Relaxed structures: Ni6Zn2Ge

Films of Ni6Zn2Ge with (10-10) faces were cut to different thicknesses. Each has the bulk's composition, and bare surfaces. Indices refer to the conventional cell of the ordered crystal (P-62m). The in-plane lattice was held at the bulk's, and all atoms relaxed.

Ni6Zn2Ge (P-62m), relaxed in r2SCAN+rVV10:
{"group": "P-62m", "cell": {"a": 6.753, "c": 2.559}, "sites": [["Ge", "1b", 0, 0, 0.5], ["Ni", "3f", 0, 0.2957, 0], ["Ni", "3g", 0, 0.6336, 0.5], ["Zn", "2c", "1/3", "2/3", 0]]}

The (10-10) surface of Ni6Zn2Ge (P-62m), 5.9 Å film, relaxed in r2SCAN:
9
Lattice="6.7755 0 0 0 2.5705 0 0 0 17.2851" pbc="T T F"
Ni 4.596 1.285 6.614
Zn 6.767 0 6.657
Ni 2.453 0 6.888
Ni 5.379 0 8.643
Ni 0.916 1.285 8.643
Ge 3.338 1.285 8.643
Ni 2.453 0 10.397
Zn 6.767 0 10.629
Ni 4.596 1.285 10.671

The (10-10) surface of Ni6Zn2Ge (P-62m), 5.9 Å film, relaxed in PBEsol:
9
Lattice="6.7601 0 0 0 2.5619 0 0 0 17.2851" pbc="T T F"
Ni 4.584 1.281 6.622
Zn 6.753 0 6.656
Ni 2.445 0 6.886
Ni 5.373 0 8.643
Ni 0.916 1.281 8.643
Ge 3.33 1.281 8.643
Ni 2.445 0 10.399
Zn 6.753 0 10.629
Ni 4.584 1.281 10.663

The (10-10) surface of Ni6Zn2Ge (P-62m), 5.9 Å film, relaxed in r2SCAN+rVV10:
9
Lattice="6.7527 0 0 0 2.5597 0 0 0 17.2851" pbc="T T F"
Ni 4.58 1.28 6.617
Zn 6.745 0 6.655
Ni 2.443 0 6.888
Ni 5.365 0 8.643
Ni 0.911 1.28 8.643
Ge 3.327 1.28 8.643
Ni 2.443 0 10.397
Zn 6.745 0 10.63
Ni 4.58 1.28 10.668

The (10-10) surface of Ni6Zn2Ge (P-62m), 11.7 Å film, relaxed in r2SCAN:
18
Lattice="6.7755 0 0 0 2.5705 0 0 0 23.1396" pbc="T T F"
Zn 6.746 0 6.612
Ni 4.592 1.285 6.617
Ni 2.465 0 6.911
Ni 0.91 1.285 8.546
Ni 5.379 0 8.648
Ge 3.363 1.285 8.682
Ni 2.386 0 10.394
Zn 0.014 0 10.56
Ni 4.636 1.285 10.799
Ni 1.248 1.285 12.341
Zn 3.401 0 12.579
Ni 5.773 0 12.745
Ni 1.991 0 14.492
Ge 6.751 1.285 14.457
Ni 4.298 1.285 14.594
Ni 5.852 0 16.229
Zn 3.358 0 16.528
Ni 1.204 1.285 16.522

The (10-10) surface of Ni6Zn2Ge (P-62m), 11.7 Å film, relaxed in PBEsol:
18
Lattice="6.7601 0 0 0 2.5619 0 0 0 23.1396" pbc="T T F"
Zn 6.732 0 6.618
Ni 4.577 1.281 6.631
Ni 2.454 0 6.915
Ni 0.912 1.281 8.556
Ni 5.375 0 8.652
Ge 3.357 1.281 8.689
Ni 2.377 0 10.399
Zn 0.012 0 10.565
Ni 4.623 1.281 10.796
Ni 1.243 1.281 12.343
Zn 3.393 0 12.575
Ni 5.757 0 12.74
Ni 1.995 0 14.488
Ge 6.737 1.281 14.45
Ni 4.292 1.281 14.584
Ni 5.834 0 16.225
Zn 3.352 0 16.521
Ni 1.197 1.281 16.509

The (10-10) surface of Ni6Zn2Ge (P-62m), 11.7 Å film, relaxed in r2SCAN+rVV10:
18
Lattice="6.7527 0 0 0 2.5597 0 0 0 23.1396" pbc="T T F"
Zn 6.726 0 6.619
Ni 4.575 1.28 6.628
Ni 2.453 0 6.918
Ni 0.906 1.28 8.558
Ni 5.366 0 8.654
Ge 3.352 1.28 8.69
Ni 2.376 0 10.399
Zn 0.013 0 10.565
Ni 4.62 1.28 10.799
Ni 1.243 1.28 12.34
Zn 3.389 0 12.575
Ni 5.752 0 12.741
Ge 6.729 1.28 14.45
Ni 1.99 0 14.486
Ni 4.282 1.28 14.582
Ni 5.829 0 16.221
Zn 3.35 0 16.521
Ni 1.199 1.28 16.512

The (10-10) surface of Ni6Zn2Ge (P-62m), 17.6 Å film, relaxed in r2SCAN:
27
Lattice="6.7755 0 0 0 2.5705 0 0 0 28.994" pbc="T T F"
Zn 6.746 0 6.6
Ni 4.592 1.285 6.613
Ni 2.461 0 6.91
Ni 0.904 1.285 8.539
Ni 5.384 0 8.642
Ge 3.367 1.285 8.676
Ni 2.376 0 10.379
Zn 0.011 0 10.561
Ni 4.639 1.285 10.792
Ni 1.239 1.285 12.347
Zn 3.391 0 12.548
Ni 5.785 0 12.754
Ni 1.996 0 14.497
Ni 4.3 1.285 14.497
Ge 6.77 1.285 14.497
Ni 5.785 0 16.24
Zn 3.391 0 16.446
Ni 1.239 1.285 16.647
Ni 4.639 1.285 18.202
Zn 0.011 0 18.433
Ni 2.376 0 18.615
Ge 3.367 1.285 20.318
Ni 5.384 0 20.352
Ni 0.904 1.285 20.455
Ni 2.461 0 22.084
Zn 6.746 0 22.394
Ni 4.592 1.285 22.381

The (10-10) surface of Ni6Zn2Ge (P-62m), 17.6 Å film, relaxed in PBEsol:
27
Lattice="6.7601 0 0 0 2.5619 0 0 0 28.994" pbc="T T F"
Zn 6.733 0 6.613
Ni 4.578 1.281 6.631
Ni 2.453 0 6.92
Ni 0.907 1.281 8.556
Ni 5.38 0 8.652
Ge 3.361 1.281 8.69
Ni 2.368 0 10.391
Zn 0.009 0 10.571
Ni 4.626 1.281 10.796
Ni 1.233 1.281 12.355
Zn 3.383 0 12.552
Ni 5.768 0 12.755
Ni 1.997 0 14.497
Ni 4.294 1.281 14.497
Ge 6.755 1.281 14.497
Ni 5.768 0 16.24
Zn 3.383 0 16.442
Ni 1.233 1.281 16.639
Ni 4.626 1.281 18.198
Zn 0.009 0 18.423
Ni 2.368 0 18.603
Ni 5.38 0 20.342
Ge 3.361 1.281 20.304
Ni 0.907 1.281 20.439
Ni 2.453 0 22.074
Zn 6.733 0 22.381
Ni 4.578 1.281 22.363

The (10-10) surface of Ni6Zn2Ge (P-62m), 17.6 Å film, relaxed in r2SCAN+rVV10:
27
Lattice="6.7527 0 0 0 2.5597 0 0 0 28.994" pbc="T T F"
Zn 6.726 0 6.617
Ni 4.575 1.28 6.632
Ni 2.451 0 6.926
Ni 0.901 1.28 8.56
Ni 5.37 0 8.657
Ge 3.356 1.28 8.693
Ni 2.367 0 10.394
Zn 0.01 0 10.574
Ni 4.623 1.28 10.802
Ni 1.234 1.28 12.354
Zn 3.38 0 12.554
Ni 5.763 0 12.757
Ni 1.993 0 14.497
Ni 4.285 1.28 14.497
Ge 6.747 1.28 14.497
Ni 5.763 0 16.237
Zn 3.38 0 16.44
Ni 1.234 1.28 16.64
Ni 4.623 1.28 18.192
Zn 0.01 0 18.42
Ni 2.367 0 18.6
Ni 5.37 0 20.337
Ge 3.356 1.28 20.301
Ni 0.901 1.28 20.434
Ni 2.451 0 22.068
Zn 6.726 0 22.377
Ni 4.575 1.28 22.362
